Computed properties of Cd2Pb2STe3 (P3m1)

This crystal was built from Cd2Hg2STe3 (P3m1; itself made from CdTe by substitution) by replacing Hg by Pb.

We optimised the atoms and lattice with plane-wave r2SCAN in our DFT code, keeping the symmetry. For comparison we relaxed it with the hybrid HSE06 (our DFT code) and PBEsol (our DFT code).

Computing times, on virtual CPUs of a shared AMD EPYC server
Method | k-points | One run
r2SCAN (our DFT code) | 7×7×2 | 62 s on 1 CPU
r2SCAN (VASP) | 7×7×2 | not given
PBEsol (our DFT code) | 7×7×2 | 42 s on 1 CPU
r2SCAN+SOC (our DFT code) | 7×7×2 | 57 s on 2 CPUs
revM11 (VASP) | 4×4×1 | not given
HSE06 (our DFT code) | 4×4×1 | 82 s on 1 CPU
One run is the wall time to compute the 8-atom cell from scratch, at fixed geometry with those k-points, plus any analysis of its bands, orbitals and charges, which differs between methods. Semilocal runs correct the energies, forces and stresses of HSE06 (our DFT code) for a coarse k-mesh, and a single run's time leaves them out.

A machine-learned potential finds that this structure, once disturbed, distorts and gains at least 55 meV per atom. Spin-orbit coupling is left out of the properties listed below, though the crystal holds Pb and Te. The formation energy's elemental references include the S8 molecule. The HSE06 k-mesh is coarse, which can put its gap about 0.1 eV off.

Trigonal, P3m1 (No. 156), with a = 4.663 Å, c = 16.137 Å
S 1b (1/3, 2/3, 0.9153)
Cd 1a (0, 0, 0.5228), 1b (1/3, 2/3, 0.7561)
Te 1a (0, 0, 0.1641), 1b (1/3, 2/3, 0.4649), 1a (0, 0, 0.7010)
Pb 1a (0, 0, 0.9668), 1b (1/3, 2/3, 0.2589)

At 0 K, r2SCAN finds a vibration that is very soft or unstable.

Band gap (eV): r2SCAN gives 1.50, HSE06 gives 1.77, PBEsol gives 1.19
Formation energy (eV/atom): r2SCAN gives −0.477, HSE06 gives −0.464, PBEsol gives −0.305
Volume per atom (Å³): r2SCAN gives 37.99, HSE06 gives 38.11, PBEsol gives 36.76
Harmonic-mean electron mass (m_e): r2SCAN gives 0.493, HSE06 gives 0.477

In r2SCAN the gap is indirect; the valence edge is mainly Te p; the conduction edge is mainly Pb p. revM11 typically makes a semiconductor's gap 4.3 eV too wide. The hybrid revM11 in the program VASP disagrees on the band gap, giving 5.44 eV. AM05 in the program Quantum ESPRESSO disagrees on the harmonic-mean electron mass, giving 0.218 m_e.